Orthorhombic HfMoNi from first principles

The starting structure is that of HfMo2 (Fd-3m), with half of the Mo replaced by Ni in one ordered arrangement.

How was it computed?
We optimised the atoms and lattice with plane-wave PBEsol in GPAW, keeping the symmetry. For comparison we relaxed it with the machine-learned potential SevenNet-0.

Computing times, on virtual CPUs of a shared server
Method | k-points | One run
PBEsol (GPAW) | 10×10×10 | 2.3 min on 8 CPUs
SevenNet-0 | n/a | under 1 s on 1 CPU
One run is the wall time to compute the 6-atom cell from scratch, at fixed geometry with those k-points, plus any analysis of its bands, orbitals and charges, which differs between methods.

The density of states is a broadened average over interpolated bands, and can be 20% or more from the value at the Fermi level itself. The properties listed below are for a state with no moment on Ni.

Where are the atoms?
The crystal is orthorhombic (Imma). Its primitive cell in POSCAR format:
HfMoNi
1.0
2.4692 -2.5166 3.741
-2.4692 2.5166 3.741
-2.4692 -2.5166 -3.741
Ni Mo Hf
2 2 2
Direct
0.5 0.5 0
0 0.5 0.5
0.5 0.5 0.5
0.5 0 0
0.8717 0.1217 0.75
0.1283 0.8783 0.25

What is known of its stability?
At 0 K, SevenNet-0 finds no imaginary vibration in a supercell of 48 atoms.

What does the calculation predict?
Formation energy (eV/atom): PBEsol gives −0.214, SevenNet-0 gives −0.335
Volume per atom (Å³): PBEsol gives 15.50, SevenNet-0 gives 16.08
Bulk modulus (GPa): SevenNet-0 gives 176
Density of states at E_F (states/eV per atom): PBEsol gives 1.10

It has no band gap in PBEsol, and the states at the Fermi level are mainly Ni d and Mo d.